Relaxed structures: NaLiGa2Te4

Films of NaLiGa2Te4 with (100) faces were cut to different thicknesses. Each has the bulk's composition, and bare surfaces. The in-plane lattice was held at the bulk's, and all atoms relaxed.

The (100) surface of NaLiGa2Te4 (I-4), 6.8 Å film, relaxed in PBEsol (GPAW):
16
Lattice="11.1052 0 0 0 6.7558 0 0 0 19.5932" pbc="T T F"
Te 3.42 4.509 6.572
Te 6.191 1.492 6.689
Na 1.058 3.104 7.858
Ga 5.11 3.467 8.127
Li 4.304 6.594 8.063
Ga 7.642 0.294 8.384
Te 9.7 1.439 9.455
Te 6.995 4.827 9.469
Te 4.148 1.939 10.138
Te 1.443 5.307 10.125
Ga 2.089 3.084 11.209
Li 9.857 3.539 11.531
Ga 10.662 6.666 11.466
Na 6.611 0.274 11.735
Te 0.638 1.886 12.905
Te 8.973 5.624 13.021

The (100) surface of NaLiGa2Te4 (I-4), 10.1 Å film, relaxed in PBEsol (GPAW):
24
Lattice="11.1052 0 0 0 6.7558 0 0 0 22.9709" pbc="T T F"
Te 3.76 4.686 6.452
Te 6.466 1.441 6.726
Na 1.638 2.927 7.731
Ga 5.307 3.428 7.995
Ga 7.687 0.294 8.602
Li 3.341 6.227 8.61
Te 7.042 4.776 9.58
Te 9.7 1.508 9.689
Te 3.939 1.956 9.791
Te 1.164 5.076 10.001
Na 5.588 0 11.485
Ga 10.893 0 11.485
Ga 2.505 3.378 11.485
Li 8.636 3.378 11.485
Te 1.164 1.68 12.97
Te 3.939 4.799 13.18
Te 9.7 5.248 13.282
Te 7.042 1.98 13.391
Li 3.341 0.529 14.361
Ga 7.687 6.462 14.369
Ga 5.307 3.328 14.975
Na 1.638 3.828 15.24
Te 6.466 5.314 16.245
Te 3.76 2.07 16.519

The (100) surface of NaLiGa2Te4 (I-4), 13.5 Å film, relaxed in PBEsol (GPAW):
32
Lattice="11.1052 0 0 0 6.7558 0 0 0 26.3487" pbc="T T F"
Te 3.683 4.692 6.322
Te 6.509 1.65 6.816
Li 4.353 0.098 7.762
Na 1.529 3.223 7.954
Ga 5.232 3.669 8.02
Ga 7.787 0.505 8.695
Te 6.936 5.011 9.598
Te 9.833 1.725 9.685
Te 3.963 2.169 9.843
Te 1.665 5.389 10.16
Ga 11.055 0.132 11.434
Na 4.928 6.528 11.425
Li 8.24 3.26 11.476
Ga 2.547 3.45 11.69
Te 9.434 5.392 12.795
Te 1.146 1.751 13.112
Te 6.699 1.627 13.237
Te 3.882 4.742 13.553
Ga 8.099 6.683 14.659
Li 2.688 0.118 14.873
Ga 5.502 3.246 14.915
Na 10.48 3.606 14.923
Te 7.218 4.745 16.189
Te 9.516 1.209 16.506
Te 4.281 1.653 16.664
Te 1.383 5.123 16.75
Ga 2.234 2.873 17.654
Ga 10.784 6.465 18.329
Na 7.082 0.155 18.395
Li 9.906 3.28 18.587
Te 0.956 1.728 19.533
Te 9.236 5.441 20.027

The (100) surface of NaLiGa2Te4 (I-4), 16.9 Å film, relaxed in PBEsol (GPAW):
40
Lattice="11.1052 0 0 0 6.7558 0 0 0 29.7264" pbc="T T F"
Te 3.701 4.563 6.478
Te 6.358 1.307 6.796
Na 1.629 2.848 7.908
Ga 5.316 3.396 8.017
Li 3.615 6.287 8.549
Ga 7.786 0.282 8.598
Te 7.167 4.712 9.474
Te 9.804 1.554 9.631
Te 4.109 1.957 9.951
Te 1.407 5.098 10.071
Ga 11.035 0.039 11.419
Li 8.489 3.24 11.492
Na 5.755 6.525 11.547
Ga 2.644 3.364 11.626
Te 1.221 1.65 13.023
Te 9.446 5.417 12.972
Te 3.971 4.879 13.318
Te 6.969 1.812 13.42
Li 2.567 0 14.863
Ga 8.202 0 14.863
Ga 5.433 3.378 14.863
Na 10.607 3.378 14.863
Te 6.969 4.944 16.307
Te 3.971 1.877 16.408
Te 1.221 5.106 16.704
Te 9.446 1.338 16.754
Ga 2.644 3.392 18.1
Na 5.755 0.231 18.179
Li 8.489 3.516 18.235
Ga 11.035 6.716 18.308
Te 1.407 1.658 19.656
Te 4.109 4.799 19.775
Te 9.804 5.202 20.096
Te 7.167 2.044 20.253
Ga 7.786 6.474 21.128
Li 3.615 0.469 21.178
Ga 5.316 3.359 21.709
Na 1.629 3.908 21.818
Te 6.358 5.448 22.931
Te 3.701 2.192 23.248
